Relaxed structures: Mo5B2Si

In Mo5B2Si, one B atom in 8 was replaced by C or P. All runs used one cell of 32 atoms, in which the atoms and the lattice relaxed.

C substituting for B in Mo5B2Si (Fmmm), 1 in 8, relaxed in PBEsol (GPAW):
{"group": "Cmm2", "cell": {"a": 8.48, "b": 10.95, "c": 8.507}, "sites": [["B", "2a", 0, 0, 0.6099], ["B", "2b", 0, 0.5, 0.1295], ["B", "2b", 0, 0.5, 0.3695], ["B", "4d", 0.1225, 0.5, 0.7502], ["B", "4d", 0.1232, 0, 0.2499], ["C", "2a", 0, 0, 0.8889], ["Mo", "4d", 0.2483, 0, 0.0001], ["Mo", "4d", 0.2488, 0.5, 0.4991], ["Mo", "4e", 0, 0.1404, 0.0874], ["Mo", "4e", 0, 0.1414, 0.4092], ["Mo", "4e", 0, 0.361, 0.5861], ["Mo", "4e", 0, 0.3618, 0.9153], ["Mo", "8f", 0.1559, 0.1367, 0.7513], ["Mo", "8f", 0.1656, 0.3595, 0.2499], ["Si", "4c", 0.25, 0.25, 0.5038], ["Si", "4c", 0.25, 0.25, 0.9976]]}

P substituting for B in Mo5B2Si (Fmmm), 1 in 8, relaxed in PBEsol (GPAW):
{"group": "Cmm2", "cell": {"a": 8.512, "b": 10.996, "c": 8.605}, "sites": [["B", "2a", 0, 0, 0.6154], ["B", "2b", 0, 0.5, 0.1274], ["B", "2b", 0, 0.5, 0.3727], ["B", "4d", 0.1183, 0.5, 0.7494], ["B", "4d", 0.1276, 0, 0.2526], ["Mo", "4d", 0.2431, 0.5, 0.0045], ["Mo", "4d", 0.2485, 0.5, 0.4987], ["Mo", "4e", 0, 0.1399, 0.4113], ["Mo", "4e", 0, 0.1433, 0.1032], ["Mo", "4e", 0, 0.36, 0.5845], ["Mo", "4e", 0, 0.3604, 0.9116], ["Mo", "8f", 0.1642, 0.3599, 0.2509], ["Mo", "8f", 0.1686, 0.1405, 0.7438], ["P", "2a", 0, 0, 0.8805], ["Si", "4c", 0.25, 0.25, 0.4977], ["Si", "4c", 0.25, 0.25, 0.9992]]}
